Relaxed structures: Mo4Fe

Superlattices of Mo4Fe and Mn4Fe were built with (001) interfaces. Each has n planes of Mo and then n of Mn, and n was varied. Each stands free: its atoms and lattice relaxed, so the two kinds of layer share one in-plane lattice. The two pure crystals are given unstrained, in the same structure.

Mo4Fe (I4/m), spin-polarized, relaxed in PBEsol (VASP):
{"group": "I4/m", "cell": {"a": 6.84, "c": 3.116}, "sites": [["Fe", "2a", 0, 0, 0], ["Mo", "8h", 0.1028, 0.702, 0.5]]}

Mn4Fe (I4/m), spin-polarized, relaxed in PBEsol (VASP):
{"group": "I4/m", "cell": {"a": 6.184, "c": 2.768}, "sites": [["Fe", "2a", 0, 0, 0], ["Mn", "8h", 0.0971, 0.701, 0.5]]}
